Crystal record: Li3AgCl4 (R-3m)

This crystal was modelled from Li3AgF4 (R-3m; itself made from LiF by substitution) by replacing F by Cl.

How was it computed?
The geometry is from PBEsol (VASP, 520 eV cutoff) under symmetry constraints. Values from the machine-learned potential SevenNet-l3i5+D3(BJ) follow a separate relaxation.

Computing times, on virtual CPUs of a shared server
Method | k-points | One run
PBEsol (VASP) | 9×9×9 | 3.3 min on 16 CPUs
SevenNet-l3i5+D3(BJ) | n/a | under 1 s on 1 CPU
One run is the wall time to compute the 8-atom cell from scratch, at fixed geometry with those k-points, plus any analysis of its bands, orbitals and charges, which differs between methods.

Where are the atoms?
Trigonal, R-3m (No. 166, hexagonal axes), with a = 3.636 Å, c = 36.324 Å
Li 6c (0, 0, 0.2464), 3b (0, 0, 1/2)
Cl 6c (0, 0, 0.3808), 6c (0, 0, 0.1268)
Ag 3a (0, 0, 0)

Li has 6 Cl at 2.54 to 2.55 Å; Ag has 6 Cl at 2.72 Å.

What is known of its stability?
At 0 K, SevenNet-l3i5+D3(BJ) finds no imaginary vibration at the zone centre.

What does the calculation predict?
Property | PBEsol | SevenNet-l3i5+D3(BJ)
Band gap (eV) | 3.16 | n/a
Formation energy (eV/atom) | −1.499 | −1.589
Volume per atom (Å³) | 17.33 | 17.28
Bulk modulus (GPa) | n/a | 36
Harmonic-mean electron mass (m_e) | 0.556 | n/a
Harmonic-mean hole mass (m_e) | 1.83 | n/a

In PBEsol the gap is indirect; the valence edge is mainly Ag d and Cl p; the conduction edge is mainly Ag s, Cl s and Cl p.